Crystal record: Ba2UCuO6 (Fm-3m)

Ba2UCuO6 was derived from Ba2UMnO6 (Fm-3m) by replacing Mn by Cu.

How was it computed?
PBEsol: plane-wave DFT (VASP), gave the structure
optB88-vdW+U: plane-wave DFT (VASP; U = 4 eV on U f), relaxed for itself

Computing times, on virtual CPUs of a shared Intel Xeon server
Method | k-points | One run
PBEsol (VASP) | 7×7×7 | 4.1 min on 2 CPUs
optB88-vdW+U (VASP) | 7×7×7 | 3.5 min on 4 CPUs
r2SCAN (VASP) | 7×7×7 | 3 min on 12 CPUs
One run is the wall time to compute the 10-atom cell from scratch, at fixed geometry with those k-points, plus any analysis of its bands, orbitals and charges, which differs between methods.

A machine-learned potential finds that this structure, once disturbed, distorts and gains at least 22 meV per atom. Spin-orbit coupling is strong in a 5f shell, and a method leaves it out unless its name or settings say otherwise. Spin-orbit coupling splits 5f bands by about 1 eV, so the gaps, masses and densities of states of a method without it are rough. PBEsol: Without a Hubbard U, the 5f levels lie too near the Fermi level, and PBEsol's volumes for magnetic 5f compounds are typically 4 to 5% below the measured ones. optB88-vdW+U: A partly filled 5f shell can settle in one of several states, which need not be the lowest, nor the same in every cell. The density of states is a broadened average over interpolated bands, and can be 20% or more from the value at the Fermi level itself.

Where are the atoms?
The crystal is cubic (Fm-3m). Its primitive cell in fractional coordinates:
a, b, c = 5.875, 5.875, 5.875 Å; α, β, γ = 60°, 60°, 60°
O 0.7486 0.2514 0.2514
O 0.2514 0.7486 0.7486
O 0.2514 0.7486 0.2514
O 0.7486 0.2514 0.7486
O 0.2514 0.2514 0.7486
O 0.7486 0.7486 0.2514
Cu 0 0 0
Ba 0.25 0.25 0.25
Ba 0.75 0.75 0.75
U 0.5 0.5 0.5

What does the calculation predict?
Method | Formation energy (eV/atom) | Volume per atom (Å³) | Density of states at E_F (states/eV per atom)
PBEsol | −2.656 | 14.34 | 0.76
optB88-vdW+U | n/a | 14.97 | 0.80

It has no band gap in PBEsol, and the states at the Fermi level are mainly Cu d and O p. The hybrid HSE06 in the program VASP has no result, as it failed a test of convergence.

What has been measured?
A sample of this composition has been made, with a cell that fits I4/mmm (Marcos et al., 1994).

What is known of its stability?
At 0 K, PBEsol finds it unstable against strain.